Relaxed structures from a DFT study of Ta on Ge's site in GeSi (F-43m); ordered model

They can include metastable forms, forms that only their symmetry keeps from distorting, and reference structures, such as a clean host or a free molecule. Many lattices were held, and may come from another functional.

A supercell with the defect (31 Ge, 32 Si and 1 Ta atoms, charge -1, net moment 2 μB), relaxed in r2SCAN:
64
Lattice="0 11.1066 0 -11.1066 0 0 0 0 11.1066" pbc="T T T"
Ge -8.312 2.792 0.007
Ge -5.553 5.551 0
Ge 0 5.551 0
Ge -2.795 8.31 0.007
Ge -5.553 11.105 0
Ta 0 11.104 0
Si -9.673 1.431 1.434
Si -4.162 1.386 1.388
Si -6.93 4.174 1.385
Si -1.388 4.161 1.388
Si -9.719 6.942 1.388
Si -4.177 6.928 1.385
Si -6.944 9.717 1.388
Si -1.434 9.67 1.434
Ge -8.312 0.005 2.795
Ge -11.1 2.792 2.794
Ge -5.553 2.773 2.775
Ge -8.332 5.551 2.775
Ge -2.774 5.551 2.775
Ge -5.553 8.33 2.775
Ge -0.006 8.31 2.795
Ge -2.794 11.098 2.794
Si -6.93 1.383 4.177
Si -1.388 1.386 4.163
Si -9.721 4.175 4.177
Si -4.163 4.162 4.163
Si -6.943 6.941 4.163
Si -1.385 6.928 4.177
Si -9.719 9.717 4.163
Si -4.176 9.719 4.177
Ge -8.332 2.773 5.553
Ge -2.774 2.773 5.553
Ge -5.553 5.551 5.553
Ge 0 5.551 5.553
Ge -8.332 8.33 5.553
Ge -2.774 8.33 5.553
Ge -5.553 11.105 5.553
Ge 0 11.105 5.553
Si -9.719 1.386 6.944
Si -4.177 1.383 6.93
Si -6.943 4.161 6.943
Si -1.385 4.175 6.93
Si -9.721 6.928 6.93
Si -4.163 6.941 6.943
Si -6.93 9.719 6.93
Si -1.388 9.717 6.944
Ge -2.795 0.005 8.312
Ge -5.553 2.773 8.332
Ge -0.007 2.792 8.312
Ge -8.332 5.551 8.332
Ge -2.774 5.551 8.332
Ge -11.1 8.31 8.312
Ge -5.553 8.33 8.332
Ge -8.312 11.098 8.312
Si -6.944 1.386 9.719
Si -1.434 1.431 9.673
Si -9.719 4.161 9.719
Si -4.176 4.175 9.721
Si -6.93 6.928 9.721
Si -1.388 6.942 9.719
Si -9.673 9.671 9.673
Si -4.163 9.717 9.719
Ge -2.794 2.792 11.1
Ge -8.312 8.31 11.1

A supercell with the defect (107 Ge, 108 Si and 1 Ta atoms, charge -1, net moment 2 μB), relaxed in r2SCAN:
216
Lattice="0 16.6599 0 -16.6599 0 0 0 0 16.6599" pbc="T T T"
Ge -11.109 0 0
Ge -5.549 0.001 -0.001
Ta 0.002 0.002 -0.002
Ge -13.86 2.8 0.007
Ge -8.33 2.777 0
Ge -11.093 5.567 0
Ge -5.565 5.566 0
Ge 0 5.551 0
Ge -13.883 8.33 0
Ge -8.329 8.331 0
Ge -2.776 8.33 0
Ge -11.094 11.095 0
Ge -5.566 11.094 0.001
Ge 0.001 11.111 -0.001
Ge -8.329 13.884 0
Ge -2.799 13.861 0.008
Si -15.223 1.437 1.435
Si -9.72 1.388 1.389
Si -4.161 1.388 1.39
Si -12.476 4.184 1.384
Si -6.942 4.166 1.39
Si -1.389 4.162 1.389
Si -15.272 6.94 1.389
Si -9.712 6.948 1.389
Si -4.166 6.942 1.39
Si -12.494 9.718 1.39
Si -6.948 9.712 1.389
Si -1.388 9.72 1.388
Si -15.272 12.499 1.39
Si -9.718 12.494 1.39
Si -4.184 12.476 1.385
Si -1.437 15.222 1.437
Si -12.498 15.271 1.389
Si -6.94 15.272 1.388
Ge -13.862 0.006 2.796
Ge -8.329 0 2.776
Ge -16.653 2.797 2.796
Ge -11.108 2.777 2.777
Ge -5.551 2.774 2.774
Ge -13.883 5.552 2.777
Ge -8.33 5.554 2.777
Ge -2.774 5.552 2.774
Ge -11.106 8.33 2.777
Ge -5.553 8.33 2.777
Ge 0 8.33 2.776
Ge -13.885 11.108 2.774
Ge -8.33 11.106 2.777
Ge -2.777 11.107 2.777
Ge -11.108 13.886 2.774
Ge -5.553 13.883 2.777
Ge -0.008 13.861 2.799
Ge -2.799 16.652 2.799
Si -12.478 1.383 4.184
Si -6.942 1.389 4.166
Si -1.39 1.388 4.161
Si -15.277 4.182 4.184
Si -9.719 4.164 4.165
Si -4.164 4.163 4.164
Si -12.496 6.941 4.165
Si -6.941 6.941 4.166
Si -1.39 6.942 4.166
Si -15.271 9.717 4.166
Si -9.719 9.719 4.166
Si -4.165 9.718 4.165
Si -12.497 12.496 4.164
Si -6.942 12.495 4.165
Si -1.385 12.476 4.184
Si -15.272 15.27 4.161
Si -9.718 15.27 4.166
Si -4.183 15.275 4.183
Ge 0.001 0.001 5.549
Ge -11.094 0 5.565
Ge -5.566 -0.001 5.566
Ge -13.882 2.778 5.553
Ge -8.33 2.778 5.553
Ge -2.774 2.774 5.551
Ge -11.107 5.553 5.553
Ge -5.552 5.552 5.552
Ge 0 5.566 5.565
Ge -13.882 8.33 5.553
Ge -8.33 8.33 5.553
Ge -2.777 8.33 5.553
Ge -11.108 11.108 5.552
Ge -5.552 11.107 5.552
Ge -0.001 11.094 5.566
Ge -13.885 13.886 5.551
Ge -8.33 13.883 5.553
Ge -2.777 13.883 5.553
Si -15.272 1.387 6.94
Si -9.713 1.389 6.948
Si -4.166 1.389 6.942
Si -12.495 4.164 6.942
Si -6.941 4.165 6.941
Si -1.39 4.166 6.942
Si -15.271 6.947 6.948
Si -9.719 6.941 6.942
Si -4.166 6.941 6.941
Si -12.495 9.718 6.941
Si -6.942 9.718 6.942
Si -1.389 9.712 6.948
Si -15.271 12.493 6.942
Si -9.719 12.494 6.941
Si -4.165 12.495 6.942
Si -12.494 15.27 6.942
Si -6.948 15.27 6.948
Si -1.388 15.272 6.94
Ge -13.883 0 8.33
Ge -8.329 0 8.329
Ge -2.776 0 8.329
Ge -11.106 2.778 8.33
Ge -5.553 2.778 8.33
Ge 0 2.777 8.33
Ge -13.882 5.554 8.33
Ge -8.33 5.553 8.33
Ge -2.777 5.554 8.33
Ge -11.107 8.33 8.33
Ge -5.553 8.33 8.33
Ge 0 8.331 8.329
Ge -13.882 11.107 8.33
Ge -8.33 11.107 8.33
Ge -2.777 11.106 8.33
Ge -11.106 13.883 8.33
Ge -5.553 13.883 8.33
Ge 0 13.884 8.329
Si -12.494 1.389 9.718
Si -6.948 1.389 9.713
Si -1.389 1.388 9.72
Si -15.271 4.166 9.718
Si -9.719 4.165 9.719
Si -4.165 4.164 9.719
Si -12.495 6.94 9.72
Si -6.942 6.941 9.719
Si -1.389 6.948 9.712
Si -15.271 9.712 9.713
Si -9.719 9.718 9.719
Si -4.166 9.719 9.719
Si -12.496 12.495 9.719
Si -6.941 12.494 9.719
Si -1.39 12.494 9.718
Si -15.272 15.271 9.72
Si -9.712 15.271 9.712
Si -4.166 15.27 9.718
Ge -11.093 0 11.093
Ge -5.565 0 11.094
Ge 0 0 11.109
Ge -13.886 2.774 11.108
Ge -8.33 2.778 11.106
Ge -2.777 2.777 11.108
Ge -11.108 5.552 11.108
Ge -5.553 5.553 11.107
Ge 0 5.567 11.093
Ge -13.882 8.33 11.106
Ge -8.33 8.33 11.107
Ge -2.777 8.33 11.106
Ge -11.107 11.107 11.107
Ge -5.552 11.108 11.108
Ge 0 11.095 11.094
Ge -13.883 13.883 11.108
Ge -8.33 13.883 11.106
Ge -2.774 13.886 11.108
Si -15.272 1.388 12.498
Si -9.718 1.389 12.494
Si -4.184 1.383 12.478
Si -12.497 4.163 12.497
Si -6.942 4.164 12.495
Si -1.384 4.184 12.476
Si -15.271 6.942 12.494
Si -9.719 6.94 12.495
Si -4.165 6.941 12.496
Si -12.496 9.718 12.496
Si -6.941 9.719 12.495
Si -1.39 9.718 12.494
Si -15.277 12.476 12.478
Si -9.719 12.495 12.496
Si -4.164 12.496 12.497
Si -12.476 15.276 12.476
Si -6.942 15.27 12.494
Si -1.389 15.271 12.498
Ge -8.33 0 13.883
Ge -2.796 0.006 13.862
Ge -11.108 2.774 13.886
Ge -5.553 2.778 13.882
Ge -0.007 2.8 13.86
Ge -13.886 5.552 13.886
Ge -8.33 5.554 13.882
Ge -2.777 5.552 13.883
Ge -11.106 8.33 13.882
Ge -5.553 8.33 13.882
Ge 0 8.33 13.883
Ge -13.882 11.107 13.882
Ge -8.33 11.107 13.882
Ge -2.774 11.108 13.885
Ge -16.653 13.864 13.862
Ge -11.108 13.883 13.883
Ge -5.551 13.886 13.885
Ge -13.86 16.653 13.86
Si -1.435 1.437 15.223
Si -15.223 15.225 15.223
Si -12.498 1.388 15.272
Si -6.94 1.387 15.272
Si -15.272 4.161 15.272
Si -9.718 4.166 15.271
Si -4.184 4.182 15.277
Si -12.494 6.942 15.271
Si -6.948 6.947 15.271
Si -1.389 6.94 15.272
Si -15.272 9.719 15.272
Si -9.713 9.712 15.271
Si -4.166 9.717 15.271
Si -12.478 12.476 15.277
Si -6.942 12.493 15.271
Si -1.39 12.499 15.272
Si -9.72 15.271 15.272
Si -4.161 15.27 15.272
Ge -2.796 2.797 16.653
Ge -13.862 13.864 16.653

A supercell with the defect (31 Ge, 32 Si and 1 Ta atoms, charge -1, net moment 2 μB), relaxed in HSE06 with r2SCAN's correction to the forces for the k-mesh:
64
Lattice="0 11.0927 0 -11.0927 0 0 0 0 11.0927" pbc="T T T"
Ge -5.546 0.001 -0.001
Ge -8.3 2.793 0.006
Ge -5.546 5.547 -0.001
Ge 0.001 5.547 -0.001
Ge -2.791 8.301 0.006
Ta -0.002 11.09 0.002
Si -9.659 1.433 1.432
Si -4.158 1.385 1.387
Si -6.922 4.171 1.384
Si -1.387 4.156 1.387
Si -9.708 6.935 1.387
Si -4.173 6.92 1.384
Si -6.937 9.706 1.387
Si -1.437 9.656 1.437
Ge -8.301 0.008 2.791
Ge -11.085 2.792 2.791
Ge -5.545 2.772 2.77
Ge -8.321 5.547 2.77
Ge -2.77 5.547 2.77
Ge -5.546 8.323 2.77
Ge -0.006 8.301 2.791
Ge -2.791 11.087 2.791
Si -6.922 1.383 4.172
Si -1.387 1.385 4.158
Si -9.709 4.171 4.172
Si -4.159 4.157 4.159
Si -6.935 6.934 4.159
Si -1.384 6.92 4.173
Si -9.708 9.706 4.158
Si -4.173 9.709 4.173
Ge -5.546 0.001 5.546
Ge 0.001 0.001 5.546
Ge -8.321 2.772 5.546
Ge -2.77 2.772 5.545
Ge -5.546 5.547 5.546
Ge 0.001 5.547 5.546
Ge -8.321 8.323 5.545
Ge -2.77 8.323 5.546
Si -9.707 1.385 6.936
Si -4.172 1.383 6.922
Si -6.935 4.157 6.935
Si -1.384 4.171 6.922
Si -9.709 6.921 6.922
Si -4.159 6.934 6.935
Si -6.922 9.709 6.922
Si -1.387 9.706 6.937
Ge -2.791 0.008 8.301
Ge -5.546 2.772 8.321
Ge -0.006 2.793 8.3
Ge -8.321 5.547 8.321
Ge -2.77 5.547 8.321
Ge -11.085 8.302 8.301
Ge -5.545 8.323 8.321
Ge -8.3 11.087 8.3
Si -6.936 1.385 9.707
Si -1.432 1.433 9.659
Si -9.707 4.156 9.707
Si -4.172 4.171 9.709
Si -6.922 6.921 9.709
Si -1.387 6.935 9.708
Si -9.659 9.66 9.659
Si -4.158 9.706 9.708
Ge -2.791 2.791 11.085
Ge -8.301 8.302 11.085

A supercell with the defect (31 Ge, 32 Si and 1 Ta atoms, charge -1, net moment 2 μB), relaxed in PBEsol with r2SCAN's correction to the forces for the k-mesh:
64
Lattice="0 11.1205 0 -11.1205 0 0 0 0 11.1205" pbc="T T T"
Ge -8.323 2.797 0.005
Ge -5.559 5.561 0.001
Ge -2.795 8.325 0.003
Si -9.693 1.427 1.431
Si -4.169 1.389 1.39
Si -6.94 4.18 1.39
Si -1.389 4.169 1.389
Si -4.181 6.94 1.389
Si -9.732 6.952 1.39
Si -6.951 9.732 1.389
Si -1.426 9.695 1.426
Ge -8.322 0.003 2.795
Ge -11.117 2.798 2.795
Ge -5.56 2.778 2.778
Ge -8.343 5.561 2.778
Ge -2.777 5.56 2.777
Ge -5.56 8.344 2.777
Ge -0.003 8.325 2.795
Ge -2.795 11.117 2.795
Si -6.941 1.386 4.183
Si -1.39 1.389 4.169
Si -9.734 4.18 4.183
Si -4.17 4.168 4.17
Si -1.389 6.94 4.181
Si -6.953 6.951 4.17
Si -9.732 9.73 4.169
Si -4.181 9.732 4.181
Ge -11.119 0.002 5.558
Ge -5.559 -0.001 5.559
Ge -8.342 2.779 5.561
Ge -2.778 2.778 5.56
Ge -5.56 5.561 5.56
Ge -0.001 5.561 5.559
Ge -8.343 8.343 5.56
Ge -2.777 8.344 5.56
Si -4.183 1.386 6.941
Si -1.39 4.18 6.94
Si -9.734 6.938 6.94
Si -6.94 9.73 6.94
Si -9.732 1.388 6.953
Si -6.952 4.169 6.952
Si -4.17 6.951 6.953
Si -1.389 9.732 6.951
Ge -2.795 0.003 8.322
Ge -5.561 2.779 8.342
Ge -0.005 2.797 8.323
Ge -8.342 5.56 8.342
Ge -2.778 5.561 8.343
Ge -11.117 8.326 8.322
Ge -5.56 8.343 8.343
Ge -8.323 11.115 8.323
Si -6.953 1.388 9.732
Si -1.431 1.427 9.693
Si -9.732 4.167 9.732
Si -4.183 4.18 9.734
Si -6.94 6.938 9.734
Si -1.39 6.952 9.732
Si -9.693 9.689 9.693
Si -4.169 9.73 9.732
Ta -11.118 0.002 11.118
Ge -5.558 0.002 11.119
Ge -2.795 2.798 11.117
Ge -11.119 5.562 11.119
Ge -8.322 8.326 11.117
